Relaxed structures: Cs4Rb2SbBi

In Cs4Rb2SbBi, one Cs atom in 16 (next to 1 Bi, 4 Cs, 3 Rb and 3 Sb) was replaced by K, Sr or Ba. All runs used one cell of 32 atoms, in which the atoms and the lattice relaxed.

Cs4Rb2SbBi (P-6m2), relaxed in r2SCAN:
{"group": "P-6m2", "cell": {"a": 6.492, "c": 11.996}, "sites": [["Bi", "1e", "2/3", "1/3", 0], ["Cs", "2h", "1/3", "2/3", 0.1681], ["Cs", "2i", "2/3", "1/3", 0.3359], ["Rb", "1a", 0, 0, 0], ["Rb", "1b", 0, 0, 0.5], ["Sb", "1d", "1/3", "2/3", 0.5]]}

Cs4Rb2SbBi (P-6m2), relaxed in PBEsol:
{"group": "P-6m2", "cell": {"a": 6.388, "c": 11.761}, "sites": [["Bi", "1e", "2/3", "1/3", 0], ["Cs", "2h", "1/3", "2/3", 0.1687], ["Cs", "2i", "2/3", "1/3", 0.3354], ["Rb", "1a", 0, 0, 0], ["Rb", "1b", 0, 0, 0.5], ["Sb", "1d", "1/3", "2/3", 0.5]]}

K substituting for Cs (next to 1 Bi, 4 Cs, 3 Rb and 3 Sb) in Cs4Rb2SbBi (P-6m2), 1 in 16, relaxed in r2SCAN:
{"group": "P3m1", "cell": {"a": 12.969, "c": 11.926}, "sites": [["Bi", "1a", 0, 0, 0.0138], ["Bi", "3d", 0.0002, 0.5001, 0.9984], ["Cs", "1a", 0, 0, 0.6636], ["Cs", "1b", "1/3", "2/3", 0.1665], ["Cs", "1b", "1/3", "2/3", 0.831], ["Cs", "3d", 0.0001, 0.5, 0.3345], ["Cs", "3d", 0.0028, 0.5014, 0.6631], ["Cs", "3d", 0.3328, 0.1664, 0.1693], ["Cs", "3d", 0.3333, 0.1667, 0.8329], ["K", "1a", 0, 0, 0.3339], ["Rb", "1c", "2/3", "1/3", 0.0023], ["Rb", "1c", "2/3", "1/3", 0.502], ["Rb", "3d", 0.166, 0.3321, 0.4951], ["Rb", "3d", 0.1666, 0.3332, 0.004], ["Sb", "1b", "1/3", "2/3", 0.4978], ["Sb", "3d", 0.3305, 0.1652, 0.4991]]}

K substituting for Cs (next to 1 Bi, 4 Cs, 3 Rb and 3 Sb) in Cs4Rb2SbBi (P-6m2), 1 in 16, relaxed in PBEsol:
{"group": "P3m1", "cell": {"a": 12.766, "c": 11.701}, "sites": [["Bi", "1a", 0, 0, 0.0125], ["Bi", "3d", 0.0002, 0.5001, 0.9986], ["Cs", "1a", 0, 0, 0.6654], ["Cs", "1b", "1/3", "2/3", 0.1675], ["Cs", "1b", "1/3", "2/3", 0.8308], ["Cs", "3d", 0.0031, 0.5015, 0.6634], ["Cs", "3d", 0.3313, 0.1656, 0.17], ["Cs", "3d", 0.3354, 0.1677, 0.8323], ["Cs", "3d", 0.5001, 0.0003, 0.3339], ["K", "1a", 0, 0, 0.334], ["Rb", "1c", "2/3", "1/3", 0.0061], ["Rb", "1c", "2/3", "1/3", 0.5023], ["Rb", "3d", 0.166, 0.3319, 0.495], ["Rb", "3d", 0.1666, 0.3333, 0.0019], ["Sb", "1b", "1/3", "2/3", 0.4983], ["Sb", "3d", 0.3311, 0.1655, 0.4995]]}

Sr substituting for Cs (next to 1 Bi, 4 Cs, 3 Rb and 3 Sb) in Cs4Rb2SbBi (P-6m2), 1 in 16, relaxed in r2SCAN:
{"group": "P3m1", "cell": {"a": 12.989, "c": 11.874}, "sites": [["Bi", "1a", 0, 0, 0.0609], ["Bi", "3d", 0.0016, 0.5008, 0.9912], ["Cs", "1a", 0, 0, 0.6942], ["Cs", "1b", "1/3", "2/3", 0.1584], ["Cs", "1b", "1/3", "2/3", 0.8263], ["Cs", "3d", 0.0047, 0.5023, 0.6593], ["Cs", "3d", 0.0066, 0.5033, 0.3262], ["Cs", "3d", 0.3397, 0.1698, 0.1676], ["Cs", "3d", 0.347, 0.1735, 0.8278], ["Rb", "1c", "2/3", "1/3", 0.0025], ["Rb", "1c", "2/3", "1/3", 0.4935], ["Rb", "3d", 0.1652, 0.3303, 0.0094], ["Rb", "3d", 0.1696, 0.3392, 0.4997], ["Sb", "1b", "1/3", "2/3", 0.4911], ["Sb", "3d", 0.3067, 0.1533, 0.4911], ["Sr", "1a", 0, 0, 0.3562]]}

Sr substituting for Cs (next to 1 Bi, 4 Cs, 3 Rb and 3 Sb) in Cs4Rb2SbBi (P-6m2), 1 in 16, relaxed in PBEsol:
{"group": "P3m1", "cell": {"a": 12.79, "c": 11.644}, "sites": [["Bi", "1a", 0, 0, 0.0577], ["Bi", "3d", 0.0011, 0.5006, 0.9912], ["Cs", "1a", 0, 0, 0.6944], ["Cs", "1b", "1/3", "2/3", 0.1595], ["Cs", "1b", "1/3", "2/3", 0.826], ["Cs", "3d", 0.005, 0.5025, 0.6594], ["Cs", "3d", 0.0072, 0.5036, 0.3257], ["Cs", "3d", 0.3378, 0.1689, 0.1683], ["Cs", "3d", 0.3476, 0.1738, 0.8275], ["Rb", "1c", "2/3", "1/3", 0.0066], ["Rb", "1c", "2/3", "1/3", 0.4919], ["Rb", "3d", 0.1653, 0.3306, 0.007], ["Rb", "3d", 0.1693, 0.3387, 0.501], ["Sb", "1b", "1/3", "2/3", 0.4917], ["Sb", "3d", 0.3085, 0.1543, 0.4921], ["Sr", "1a", 0, 0, 0.3558]]}

Ba substituting for Cs (next to 1 Bi, 4 Cs, 3 Rb and 3 Sb) in Cs4Rb2SbBi (P-6m2), 1 in 16, relaxed in r2SCAN:
{"group": "P3m1", "cell": {"a": 13.003, "c": 11.909}, "sites": [["Ba", "1a", 0, 0, 0.3573], ["Bi", "1a", 0, 0, 0.0496], ["Bi", "3d", 0.001, 0.5005, 0.9915], ["Cs", "1a", 0, 0, 0.696], ["Cs", "1b", "1/3", "2/3", 0.1588], ["Cs", "1b", "1/3", "2/3", 0.8259], ["Cs", "3d", 0.0022, 0.5011, 0.6598], ["Cs", "3d", 0.0071, 0.5035, 0.3268], ["Cs", "3d", 0.3402, 0.1701, 0.1664], ["Cs", "3d", 0.345, 0.1725, 0.8283], ["Rb", "1c", "2/3", "1/3", 0.0017], ["Rb", "1c", "2/3", "1/3", 0.4917], ["Rb", "3d", 0.1656, 0.3313, 0.0066], ["Rb", "3d", 0.17, 0.34, 0.5043], ["Sb", "1b", "1/3", "2/3", 0.4918], ["Sb", "3d", 0.3112, 0.1556, 0.492]]}

Ba substituting for Cs (next to 1 Bi, 4 Cs, 3 Rb and 3 Sb) in Cs4Rb2SbBi (P-6m2), 1 in 16, relaxed in PBEsol:
{"group": "P3m1", "cell": {"a": 12.8, "c": 11.675}, "sites": [["Ba", "1a", 0, 0, 0.358], ["Bi", "1a", 0, 0, 0.0486], ["Bi", "3d", 0.0008, 0.5004, 0.9912], ["Cs", "1a", 0, 0, 0.6965], ["Cs", "1b", "1/3", "2/3", 0.1572], ["Cs", "1b", "1/3", "2/3", 0.8232], ["Cs", "3d", 0.0004, 0.5002, 0.6597], ["Cs", "3d", 0.0093, 0.5047, 0.326], ["Cs", "3d", 0.3386, 0.1693, 0.1681], ["Cs", "3d", 0.3452, 0.1726, 0.829], ["Rb", "1c", "2/3", "1/3", 0.0045], ["Rb", "1c", "2/3", "1/3", 0.4876], ["Rb", "3d", 0.1656, 0.3313, 0.0047], ["Rb", "3d", 0.1699, 0.3397, 0.5059], ["Sb", "1b", "1/3", "2/3", 0.4904], ["Sb", "3d", 0.312, 0.156, 0.4935]]}
